Relaxed structures: Ca3CoRhO6

In Ca3CoRhO6, one Rh atom in 4 was replaced by In or Sb. All runs used one cell of 44 atoms, in which the atoms and the lattice relaxed.

In substituting for Rh in Ca3CoRhO6 (R-3c), 1 in 4, spin-polarized, relaxed in r2SCAN:
{"group": "R-3", "cell": {"a": 9.197, "c": 21.582}, "sites": [["Ca", "18f", 0.0041, 0.3689, 0.8731], ["Ca", "18f", 0.0074, 0.37, 0.3747], ["Co", "6c", 0, 0, 0.1256], ["Co", "6c", 0, 0, 0.3783], ["In", "3a", 0, 0, 0], ["O", "18f", 0.01, 0.8359, 0.5581], ["O", "18f", 0.0219, 0.1756, 0.3125], ["O", "18f", 0.0221, 0.8349, 0.0622], ["O", "18f", 0.0234, 0.177, 0.8088], ["Rh", "3b", 0, 0, 0.5], ["Rh", "6c", 0, 0, 0.2519]]}

In substituting for Rh in Ca3CoRhO6 (R-3c), 1 in 4, spin-polarized, relaxed in PBEsol:
{"group": "R-3", "cell": {"a": 9.172, "c": 21.353}, "sites": [["Ca", "18f", 0.0002, 0.634, 0.126], ["Ca", "18f", 0.0039, 0.3663, 0.3749], ["Co", "6c", 0, 0, 0.1287], ["Co", "6c", 0, 0, 0.3759], ["In", "3a", 0, 0, 0], ["O", "18f", 0.0085, 0.8359, 0.5584], ["O", "18f", 0.0244, 0.1792, 0.3093], ["O", "18f", 0.0273, 0.1814, 0.8074], ["O", "18f", 0.0323, 0.8396, 0.0622], ["Rh", "3b", 0, 0, 0.5], ["Rh", "6c", 0, 0, 0.2508]]}

Sb substituting for Rh in Ca3CoRhO6 (R-3c), 1 in 4, spin-polarized, relaxed in r2SCAN:
{"group": "R-3", "cell": {"a": 9.167, "c": 21.725}, "sites": [["Ca", "18f", 0.0011, 0.6344, 0.1256], ["Ca", "18f", 0.0149, 0.3697, 0.3752], ["Co", "6c", 0, 0, 0.1276], ["Co", "6c", 0, 0, 0.3759], ["O", "18f", 0.0199, 0.1778, 0.8101], ["O", "18f", 0.0206, 0.1782, 0.3094], ["O", "18f", 0.0217, 0.8423, 0.5592], ["O", "18f", 0.0225, 0.8418, 0.0552], ["Rh", "3b", 0, 0, 0.5], ["Rh", "6c", 0, 0, 0.25], ["Sb", "3a", 0, 0, 0]]}

Sb substituting for Rh in Ca3CoRhO6 (R-3c), 1 in 4, spin-polarized, relaxed in PBEsol:
{"group": "R-3", "cell": {"a": 9.15, "c": 21.432}, "sites": [["Ca", "18f", 0.003, 0.6365, 0.1253], ["Ca", "18f", 0.0131, 0.3676, 0.3754], ["Co", "6c", 0, 0, 0.1304], ["Co", "6c", 0, 0, 0.3748], ["O", "18f", 0.0226, 0.1819, 0.3076], ["O", "18f", 0.0227, 0.8423, 0.5584], ["O", "18f", 0.024, 0.1819, 0.8078], ["O", "18f", 0.0316, 0.8461, 0.0558], ["Rh", "3b", 0, 0, 0.5], ["Rh", "6c", 0, 0, 0.2504], ["Sb", "3a", 0, 0, 0]]}
